Relaxed structures: UIr2Ge2

Films of UIr2Ge2 with (100) faces were cut to different thicknesses. Each has the bulk's composition, and bare surfaces. Indices refer to the conventional cell of the ordered crystal (P4/nmm). The in-plane lattice was held at the bulk's, and all atoms relaxed.

UIr2Ge2 (P4/nmm), spin-polarized, not the ground state, relaxed in PBEsol:
{"group": "P4/nmm", "origin": 2, "cell": {"a": 4.141, "c": 10.063}, "sites": [["Ge", "2b", 0.25, 0.75, 0.5], ["Ge", "2c", 0.25, 0.25, 0.8661], ["Ir", "2a", 0.25, 0.75, 0], ["Ir", "2c", 0.25, 0.25, 0.6306], ["U", "2c", 0.25, 0.25, 0.253]]}

UIr2Ge2 (P4/nmm), spin-polarized, not the ground state, relaxed in LDA (doubtful):
{"group": "P4/nmm", "origin": 2, "cell": {"a": 4.108, "c": 10.002}, "sites": [["Ge", "2b", 0.25, 0.75, 0.5], ["Ge", "2c", 0.25, 0.25, 0.8657], ["Ir", "2a", 0.25, 0.75, 0], ["Ir", "2c", 0.25, 0.25, 0.6307], ["U", "2c", 0.25, 0.25, 0.2518]]}

The (100) surface of UIr2Ge2 (P4/nmm), 4.1 Å film, spin-polarized, not the ground state, relaxed in PBEsol:
10
Lattice="4.1411 0 0 0 10.0626 0 0 0 15.0705" pbc="T T F"
Ge 0 8.931 5.985
Ir 2.071 0.111 6.601
U 0 1.922 6.621
Ge 2.071 5.518 6.707
Ir 0 6.812 7.34
Ir 2.071 3.251 7.73
Ge 0 4.544 8.363
U 2.071 8.14 8.45
Ir 0 9.952 8.469
Ge 2.071 1.131 9.085

The (100) surface of UIr2Ge2 (P4/nmm), 4.1 Å film, spin-polarized, not the ground state, relaxed in LDA:
10
Lattice="4.1081 0 0 0 10.0016 0 0 0 15.0705" pbc="T T F"
Ge 0 8.887 5.98
Ir 2.054 0.118 6.606
U 0 1.921 6.642
Ge 2.054 5.471 6.693
Ir 0 6.773 7.319
Ir 2.054 3.229 7.751
Ge 0 4.53 8.377
U 2.054 8.08 8.429
Ir 0 9.883 8.464
Ge 2.054 1.115 9.09

The (100) surface of UIr2Ge2 (P4/nmm), 6.2 Å film, spin-polarized, not the ground state, relaxed in PBEsol:
15
Lattice="4.1411 0 0 0 10.0626 0 0 0 17.1409" pbc="T T F"
Ge 0 8.961 5.865
Ir 2.071 9.988 6.524
Ge 2.071 5.25 6.599
U 0 2.095 6.758
Ir 0 6.721 6.975
Ge 2.071 1.111 8.57
Ir 2.071 3.464 8.57
Ge 0 4.817 8.57
U 2.071 7.799 8.57
Ir 0 9.854 8.57
Ir 0 6.721 10.166
U 0 2.095 10.383
Ge 2.071 5.25 10.542
Ir 2.071 9.988 10.617
Ge 0 8.961 11.276

The (100) surface of UIr2Ge2 (P4/nmm), 6.2 Å film, spin-polarized, not the ground state, relaxed in LDA:
15
Lattice="4.1081 0 0 0 10.0016 0 0 0 17.1409" pbc="T T F"
Ge 0 8.904 5.88
Ir 2.054 9.933 6.531
Ge 2.054 5.217 6.613
U 0 2.092 6.781
Ir 0 6.685 6.994
Ge 2.054 1.097 8.57
Ir 2.054 3.432 8.57
Ge 0 4.784 8.57
U 2.054 7.753 8.57
Ir 0 9.783 8.57
Ir 0 6.685 10.146
U 0 2.092 10.36
Ge 2.054 5.217 10.528
Ir 2.054 9.933 10.61
Ge 0 8.904 11.261

The (100) surface of UIr2Ge2 (P4/nmm), 8.3 Å film, spin-polarized, not the ground state, relaxed in PBEsol:
20
Lattice="4.1411 0 0 0 10.0626 0 0 0 19.2114" pbc="T T F"
Ge 0 9.409 6.121
Ge 2.071 5.29 6.234
Ir 0 6.873 6.463
Ir 2.071 0.47 6.79
U 0 2.511 6.914
U 2.071 7.858 8.044
Ir 2.071 3.951 8.407
Ge 0 5.339 8.428
Ir 0 0.265 8.626
Ge 2.071 1.607 9.007
Ge 0 8.455 10.205
Ir 2.071 9.798 10.585
Ge 2.071 4.724 10.784
Ir 0 6.111 10.804
U 0 2.205 11.167
U 2.071 7.552 12.297
Ir 0 9.592 12.421
Ir 2.071 3.19 12.748
Ge 0 4.772 12.978
Ge 2.071 0.654 13.09

The (100) surface of UIr2Ge2 (P4/nmm), 8.3 Å film, spin-polarized, not the ground state, relaxed in LDA:
20
Lattice="4.1081 0 0 0 10.0016 0 0 0 19.2114" pbc="T T F"
Ge 2.054 5.249 6.243
Ge 0 9.35 6.152
Ir 0 6.827 6.494
Ir 2.054 0.488 6.812
U 0 2.5 6.933
U 2.054 7.807 8.044
Ir 2.054 3.924 8.406
Ge 0 5.302 8.444
Ir 0 0.271 8.635
Ge 2.054 1.605 9.028
Ge 0 8.397 10.183
Ir 2.054 9.731 10.577
Ge 2.054 4.7 10.768
Ir 0 6.077 10.805
U 0 2.195 11.168
U 2.054 7.501 12.278
Ir 0 9.514 12.4
Ir 2.054 3.174 12.718
Ge 0 4.753 12.968
Ge 2.054 0.652 13.06
